Relaxed structures: MgZn6O7

A uniaxial stress strained MgZn6O7 along [010]. Positive strain is tensile. Indices refer to the conventional cell of the ordered crystal (C2/m). On the cubic axes of the simpler crystal in which Mg and Zn aren't told apart, [010] is of the type <110>. The atoms and the rest of the lattice relaxed, so that the only stress is the imposed one.

MgZn6O7 (C2/m), relaxed in PBEsol (VASP):
{"group": "C2/m", "cell": {"a": 13.139, "b": 3.019, "c": 7.386, "beta": 112.0}, "sites": [["Mg", "2c", 0, 0, 0.5], ["O", "2a", 0, 0, 0], ["O", "4i", 0.0699, 0.5, 0.7094], ["O", "4i", 0.142, 0, 0.4294], ["O", "4i", 0.2138, 0.5, 0.1418], ["Zn", "4i", 0.0716, 0.5, 0.2138], ["Zn", "4i", 0.1421, 0, 0.9249], ["Zn", "4i", 0.2158, 0.5, 0.6433]]}

MgZn6O7 (C2/m), -2.4% uniaxial strain along [010], relaxed in PBEsol (VASP):
{"group": "C2/m", "cell": {"a": 13.281, "b": 2.946, "c": 7.433, "beta": 112.29}, "sites": [["Mg", "2c", 0, 0, 0.5], ["O", "2a", 0, 0, 0], ["O", "4i", 0.0698, 0.5, 0.7094], ["O", "4i", 0.1418, 0, 0.4298], ["O", "4i", 0.2137, 0.5, 0.1417], ["Zn", "4i", 0.0716, 0.5, 0.2138], ["Zn", "4i", 0.1419, 0, 0.9244], ["Zn", "4i", 0.2158, 0.5, 0.6434]]}

MgZn6O7 (C2/m), -1.2% uniaxial strain along [010], relaxed in PBEsol (VASP):
{"group": "C2/m", "cell": {"a": 13.212, "b": 2.983, "c": 7.409, "beta": 112.16}, "sites": [["Mg", "2c", 0, 0, 0.5], ["O", "2a", 0, 0, 0], ["O", "4i", 0.0699, 0.5, 0.7094], ["O", "4i", 0.1419, 0, 0.4296], ["O", "4i", 0.2137, 0.5, 0.1418], ["Zn", "4i", 0.0716, 0.5, 0.2138], ["Zn", "4i", 0.142, 0, 0.9246], ["Zn", "4i", 0.2158, 0.5, 0.6434]]}

MgZn6O7 (C2/m), +1.2% uniaxial strain along [010], relaxed in PBEsol (VASP):
{"group": "C2/m", "cell": {"a": 13.065, "b": 3.055, "c": 7.365, "beta": 111.82}, "sites": [["Mg", "2c", 0, 0, 0.5], ["O", "2a", 0, 0, 0], ["O", "4i", 0.07, 0.5, 0.7093], ["O", "4i", 0.1421, 0, 0.4291], ["O", "4i", 0.2138, 0.5, 0.1418], ["Zn", "4i", 0.0716, 0.5, 0.2139], ["Zn", "4i", 0.1422, 0, 0.9253], ["Zn", "4i", 0.2158, 0.5, 0.6432]]}

MgZn6O7 (C2/m), +2.4% uniaxial strain along [010], relaxed in PBEsol (VASP):
{"group": "C2/m", "cell": {"a": 12.991, "b": 3.091, "c": 7.345, "beta": 111.63}, "sites": [["Mg", "2c", 0, 0, 0.5], ["O", "2a", 0, 0, 0], ["O", "4i", 0.07, 0.5, 0.7092], ["O", "4i", 0.1422, 0, 0.4289], ["O", "4i", 0.2139, 0.5, 0.1417], ["Zn", "4i", 0.0716, 0.5, 0.214], ["Zn", "4i", 0.1423, 0, 0.9257], ["Zn", "4i", 0.2157, 0.5, 0.6431]]}

MgZn6O7 (C2/m), +2.4% uniaxial strain along [010], other dimensions held, relaxed in PBEsol (VASP):
{"group": "C2/m", "cell": {"a": 13.139, "b": 3.091, "c": 7.386, "beta": 112.0}, "sites": [["Mg", "2c", 0, 0, 0.5], ["O", "2a", 0, 0, 0], ["O", "4i", 0.0701, 0.5, 0.7097], ["O", "4i", 0.1421, 0, 0.429], ["O", "4i", 0.2139, 0.5, 0.1419], ["Zn", "4i", 0.0715, 0.5, 0.2138], ["Zn", "4i", 0.1423, 0, 0.9255], ["Zn", "4i", 0.2158, 0.5, 0.6432]]}
